Monoclinic V2ReS3Se3 from first principles

This crystal was built from Mo2ReS3Se3 (Cm; itself made from MoS2 by substitution) by replacing Mo by V.

How was it computed?
Our DFT code relaxed the cell in r2SCAN+D3(BJ), with our DFT code's soft PAW datasets, plane waves to 500 eV, Gaussian smearing of 0.1 eV. That geometry also served for SOGGA (VASP). A copy was also relaxed with rVV10 (our DFT code).

Computing times, on virtual CPUs of a shared AMD EPYC server
Method | k-points | One run
r2SCAN+D3(BJ) (our DFT code) | 10×10×10 | 2.8 min on 8 CPUs
r2SCAN+D3(BJ) (VASP) | 10×10×10 | not given
rVV10 (our DFT code) | 10×10×10 | 2.4 min on 6 CPUs
SOGGA (VASP) | 10×10×10 | not given
PBEsol+DMFT (w2dynamics) | 12×12×12 | not given
One run is the wall time to compute the 9-atom cell from scratch, at fixed geometry with those k-points, plus any analysis of its bands, orbitals and charges, which differs between methods. DMFT's k-points and times are for primitive cells, which can have fewer atoms, and one run covers its bands and all the iterations of its loop.

Spin-orbit coupling is left out of the properties listed below, though the crystal holds Re. The formation energy's elemental references include the S8 molecule. SOGGA is a GGA for solids, which keeps the gradient expansion to second order. SOGGA typically makes a semiconductor's gap 1.2 eV too narrow. Bulk V2ReS3Se3 was computed with parallel spins. At its relaxed geometry under rVV10, one antiparallel start ends within 15 meV per magnetic atom, so the true order is left open. That test may not hold for r2SCAN+D3(BJ), which finds much larger moments.

Where are the atoms?
The crystal is monoclinic (Cm). Its primitive cell in POSCAR format:
V2ReS3Se3
1.0
0 -3.1957 0
-6.3511 1.5979 -0.0324
-1.1671 1.5979 -8.2487
S Se V Re
3 3 2 1
Direct
0.8843 0.237 0.5316
0.6767 0.7719 0.5815
0.5473 0.2366 0.8581
0.2275 0.2602 0.1948
0.001 0.7458 0.2562
0.3228 0.735 0.9106
0.6698 0.0042 0.3354
0.3365 0.0036 0.6694
0.9981 0.9997 0.9964

What does the calculation predict?
Method | Band gap (eV) | Formation energy (eV/atom) | Spin moment per atom (μB) | Volume per atom (Å³)
r2SCAN+D3(BJ) | 0.02 | −0.867 | 0.11 | 18.59
rVV10 | 0.00 | −0.729 | 0.09 | 19.25
SOGGA | 0.00 | n/a | 0.08 | n/a

The r2SCAN+D3(BJ) gap is so narrow that the bands may be crossed or inverted. Dynamical mean-field theory (PBEsol+DMFT in w2dynamics; U = 4.9 eV and J = 0.64 eV on V d; a static U of 3 eV on S p and 3 eV on Se p) describes the paramagnet at 600 K. Such results depend on U and J, and some true Mott insulators stay metals. The paramagnet is a metal whose quasiparticles are damped, so its mass enhancement is rough. It has a mass enhancement of 1.4 and no large unscreened d moment.